Crystal record: CsVF6 (F-43m)

This crystal was built from CsVCl6 (F-43m; itself a constructed crystal) by replacing Cl by F.

VASP relaxed the cell in r2SCAN, with PBE PAW potentials (F, V_sv, Cs_sv), a 520 eV cutoff, Gaussian smearing of 0.1 eV. That geometry also served for the hybrid HSE06 (VASP) and WC (GPAW). A copy was also relaxed with PBEsol (Quantum ESPRESSO).

Computing times, on virtual CPUs of a shared Intel Xeon server
Method | k-points | One run
r2SCAN (VASP) | 5×5×5 | not given
r2SCAN (GPAW) | 5×5×5 | 8 min on 4 CPUs
PBEsol (Quantum ESPRESSO) | 5×5×5 | not given
WC (GPAW) | 5×5×5 | 1.9 min on 2 CPUs
TPSS (VASP) | 5×5×5 | not given
HSE06 (VASP) | 6×6×6 | not given
One run is the wall time to compute the 8-atom cell from scratch, at fixed geometry with those k-points, plus any analysis of its bands, orbitals and charges, which differs between methods. HSE06 (VASP) takes its exact exchange from every second k-point along each axis.

{"space_group": "F-43m (No. 216)", "abc_angstrom": [8.934, 8.934, 8.934], "angles": [90, 90, 90], "sites": [["F", "24g", 0.0498, 0.25, 0.25], ["V", "4c", 0.25, 0.25, 0.25], ["Cs", "4a", 0, 0, 0]]}

Band gap (eV): r2SCAN gives 3.76, HSE06 gives 5.22, PBEsol gives 3.45, WC gives 3.39
Formation energy (eV/atom): r2SCAN gives −3.079, PBEsol gives −2.887
Volume per atom (Å³): r2SCAN gives 22.28, PBEsol gives 22.63

In r2SCAN the gap is direct; the valence edge is mainly F p; the conduction edge is mainly V d. In GPAW, r2SCAN gives a volume per atom of 22.87 Å³. Local-orbital LDA in the program SIESTA disagrees on the volume per atom, giving 17.83 Å³.

A sample of this composition has been made, with a cell that fits R-3 (quoted by Mazej et al., 2007).